Relaxed structures: TiTaW4

In TiTaW4, every Ti atom was replaced by Nb, Mo or Hf. Each began in the structure of TiTaW4, and the atoms and the lattice relaxed within its symmetry.

TiTaW4 (Cmmm), relaxed in optB86b-vdW (VASP):
{"group": "Cmmm", "cell": {"a": 4.485, "b": 9.627, "c": 4.493}, "sites": [["Ta", "2c", 0, 0.5, 0.5], ["Ti", "2a", 0, 0, 0], ["W", "4i", 0, 0.3278, 0], ["W", "4j", 0, 0.1703, 0.5]]}

TiTaW4 (Cmmm), relaxed in TM (VASP):
{"group": "Cmmm", "cell": {"a": 4.481, "b": 9.631, "c": 4.489}, "sites": [["Ta", "2c", 0, 0.5, 0.5], ["Ti", "2a", 0, 0, 0], ["W", "4i", 0, 0.3277, 0], ["W", "4j", 0, 0.1707, 0.5]]}

TiTaW4 (Cmmm), relaxed in LAK (VASP):
{"group": "Cmmm", "cell": {"a": 4.52, "b": 9.765, "c": 4.533}, "sites": [["Ta", "2c", 0, 0.5, 0.5], ["Ti", "2a", 0, 0, 0], ["W", "4i", 0, 0.325, 0], ["W", "4j", 0, 0.173, 0.5]]}

TiTaW4 (Cmmm), relaxed in optB88-vdW (CP2K):
{"group": "Cmmm", "cell": {"a": 4.502, "b": 9.663, "c": 4.507}, "sites": [["Ta", "2c", 0, 0.5, 0.5], ["Ti", "2a", 0, 0, 0], ["W", "4i", 0, 0.3276, 0], ["W", "4j", 0, 0.1705, 0.5]]}

NbTaW4 (Cmmm), relaxed in r2SCAN (our DFT code):
{"group": "Cmmm", "cell": {"a": 4.525, "b": 9.666, "c": 4.525}, "sites": [["Nb", "2a", 0, 0, 0], ["Ta", "2c", 0, 0.5, 0.5], ["W", "4i", 0, 0.3297, 0], ["W", "4j", 0, 0.1707, 0.5]]}

NbTaW4 (Cmmm), relaxed in PBEsol (our DFT code):
{"group": "Cmmm", "cell": {"a": 4.5, "b": 9.602, "c": 4.506}, "sites": [["Nb", "2a", 0, 0, 0], ["Ta", "2c", 0, 0.5, 0.5], ["W", "4i", 0, 0.3301, 0], ["W", "4j", 0, 0.1702, 0.5]]}

NbTaW4 (Cmmm), relaxed in optB86b-vdW (VASP):
{"group": "Cmmm", "cell": {"a": 4.524, "b": 9.651, "c": 4.528}, "sites": [["Nb", "2a", 0, 0, 0], ["Ta", "2c", 0, 0.5, 0.5], ["W", "4i", 0, 0.3301, 0], ["W", "4j", 0, 0.1701, 0.5]]}

NbTaW4 (Cmmm), relaxed in LAK (VASP):
{"group": "Cmmm", "cell": {"a": 4.564, "b": 9.795, "c": 4.566}, "sites": [["Nb", "2a", 0, 0, 0], ["Ta", "2c", 0, 0.5, 0.5], ["W", "4i", 0, 0.3281, 0], ["W", "4j", 0, 0.1725, 0.5]]}

NbTaW4 (Cmmm), relaxed in HSE06 (our DFT code):
{"group": "Cmmm", "cell": {"a": 4.513, "b": 9.682, "c": 4.508}, "sites": [["Nb", "2a", 0, 0, 0], ["Ta", "2c", 0, 0.5, 0.5], ["W", "4i", 0, 0.3291, 0], ["W", "4j", 0, 0.1713, 0.5]]}

NbTaW4 (Cmmm), relaxed in optB88-vdW (CP2K):
{"group": "Cmmm", "cell": {"a": 4.54, "b": 9.687, "c": 4.544}, "sites": [["Nb", "2a", 0, 0, 0], ["Ta", "2c", 0, 0.5, 0.5], ["W", "4i", 0, 0.33, 0], ["W", "4j", 0, 0.1704, 0.5]]}

MoTaW4 (Cmmm), relaxed in PBEsol (our DFT code):
{"group": "Cmmm", "cell": {"a": 4.48, "b": 9.514, "c": 4.474}, "sites": [["Mo", "2a", 0, 0, 0], ["Ta", "2c", 0, 0.5, 0.5], ["W", "4i", 0, 0.3323, 0], ["W", "4j", 0, 0.1685, 0.5]]}

MoTaW4 (Cmmm), relaxed in optB86b-vdW (VASP):
{"group": "Cmmm", "cell": {"a": 4.504, "b": 9.564, "c": 4.498}, "sites": [["Mo", "2a", 0, 0, 0], ["Ta", "2c", 0, 0.5, 0.5], ["W", "4i", 0, 0.3323, 0], ["W", "4j", 0, 0.1685, 0.5]]}

MoTaW4 (Cmmm), relaxed in LAK (VASP):
{"group": "Cmmm", "cell": {"a": 4.543, "b": 9.651, "c": 4.538}, "sites": [["Mo", "2a", 0, 0, 0], ["Ta", "2c", 0, 0.5, 0.5], ["W", "4i", 0, 0.3313, 0], ["W", "4j", 0, 0.17, 0.5]]}

MoTaW4 (Cmmm), relaxed in HSE06 (our DFT code):
{"group": "Cmmm", "cell": {"a": 4.493, "b": 9.538, "c": 4.494}, "sites": [["Mo", "2a", 0, 0, 0], ["Ta", "2c", 0, 0.5, 0.5], ["W", "4i", 0, 0.3323, 0], ["W", "4j", 0, 0.1688, 0.5]]}

MoTaW4 (Cmmm), relaxed in optB88-vdW (CP2K):
{"group": "Cmmm", "cell": {"a": 4.519, "b": 9.595, "c": 4.514}, "sites": [["Mo", "2a", 0, 0, 0], ["Ta", "2c", 0, 0.5, 0.5], ["W", "4i", 0, 0.3322, 0], ["W", "4j", 0, 0.1688, 0.5]]}

HfTaW4 (Cmmm), relaxed in PBEsol (our DFT code):
{"group": "Cmmm", "cell": {"a": 4.511, "b": 9.781, "c": 4.522}, "sites": [["Hf", "2a", 0, 0, 0], ["Ta", "2c", 0, 0.5, 0.5], ["W", "4i", 0, 0.3252, 0], ["W", "4j", 0, 0.1737, 0.5]]}

HfTaW4 (Cmmm), relaxed in optB86b-vdW (VASP):
{"group": "Cmmm", "cell": {"a": 4.536, "b": 9.832, "c": 4.544}, "sites": [["Hf", "2a", 0, 0, 0], ["Ta", "2c", 0, 0.5, 0.5], ["W", "4i", 0, 0.3252, 0], ["W", "4j", 0, 0.1736, 0.5]]}

HfTaW4 (Cmmm), relaxed in TM (VASP):
{"group": "Cmmm", "cell": {"a": 4.531, "b": 9.823, "c": 4.537}, "sites": [["Hf", "2a", 0, 0, 0], ["Ta", "2c", 0, 0.5, 0.5], ["W", "4i", 0, 0.3251, 0], ["W", "4j", 0, 0.1737, 0.5]]}

HfTaW4 (Cmmm), relaxed in LAK (VASP):
{"group": "Cmmm", "cell": {"a": 4.568, "b": 9.986, "c": 4.588}, "sites": [["Hf", "2a", 0, 0, 0], ["Ta", "2c", 0, 0.5, 0.5], ["W", "4i", 0, 0.3222, 0], ["W", "4j", 0, 0.1758, 0.5]]}

HfTaW4 (Cmmm), relaxed in HSE06 (our DFT code):
{"group": "Cmmm", "cell": {"a": 4.523, "b": 9.901, "c": 4.536}, "sites": [["Hf", "2a", 0, 0, 0], ["Ta", "2c", 0, 0.5, 0.5], ["W", "4i", 0, 0.3233, 0], ["W", "4j", 0, 0.1752, 0.5]]}

HfTaW4 (Cmmm), relaxed in optB88-vdW (CP2K):
{"group": "Cmmm", "cell": {"a": 4.551, "b": 9.875, "c": 4.559}, "sites": [["Hf", "2a", 0, 0, 0], ["Ta", "2c", 0, 0.5, 0.5], ["W", "4i", 0, 0.3249, 0], ["W", "4j", 0, 0.1739, 0.5]]}

HfTaW4 (Cmmm), held on the lattice of TiTaW4, relaxed in r2SCAN (our DFT code):
{"group": "Cmmm", "cell": {"a": 4.487, "b": 9.649, "c": 4.492}, "sites": [["Hf", "2a", 0, 0, 0], ["Ta", "2c", 0, 0.5, 0.5], ["W", "4i", 0, 0.3255, 0], ["W", "4j", 0, 0.1734, 0.5]]}

HfTaW4 (Cmmm), held on the lattice of TiTaW4, relaxed in PBEsol (our DFT code):
{"group": "Cmmm", "cell": {"a": 4.461, "b": 9.577, "c": 4.47}, "sites": [["Hf", "2a", 0, 0, 0], ["Ta", "2c", 0, 0.5, 0.5], ["W", "4i", 0, 0.3265, 0], ["W", "4j", 0, 0.1727, 0.5]]}

HfTaW4 (Cmmm), held on the lattice of TiTaW4, relaxed in optB86b-vdW (VASP):
{"group": "Cmmm", "cell": {"a": 4.484, "b": 9.628, "c": 4.493}, "sites": [["Hf", "2a", 0, 0, 0], ["Ta", "2c", 0, 0.5, 0.5], ["W", "4i", 0, 0.3263, 0], ["W", "4j", 0, 0.1726, 0.5]]}

HfTaW4 (Cmmm), held on the lattice of TiTaW4, relaxed in LAK (VASP):
{"group": "Cmmm", "cell": {"a": 4.518, "b": 9.767, "c": 4.534}, "sites": [["Hf", "2a", 0, 0, 0], ["Ta", "2c", 0, 0.5, 0.5], ["W", "4i", 0, 0.3234, 0], ["W", "4j", 0, 0.1749, 0.5]]}

HfTaW4 (Cmmm), held on the lattice of TiTaW4, relaxed in HSE06 (our DFT code):
{"group": "Cmmm", "cell": {"a": 4.472, "b": 9.66, "c": 4.482}, "sites": [["Hf", "2a", 0, 0, 0], ["Ta", "2c", 0, 0.5, 0.5], ["W", "4i", 0, 0.325, 0], ["W", "4j", 0, 0.1739, 0.5]]}

HfTaW4 (Cmmm), held on the lattice of TiTaW4, relaxed in optB88-vdW (CP2K):
{"group": "Cmmm", "cell": {"a": 4.501, "b": 9.665, "c": 4.507}, "sites": [["Hf", "2a", 0, 0, 0], ["Ta", "2c", 0, 0.5, 0.5], ["W", "4i", 0, 0.3261, 0], ["W", "4j", 0, 0.1729, 0.5]]}
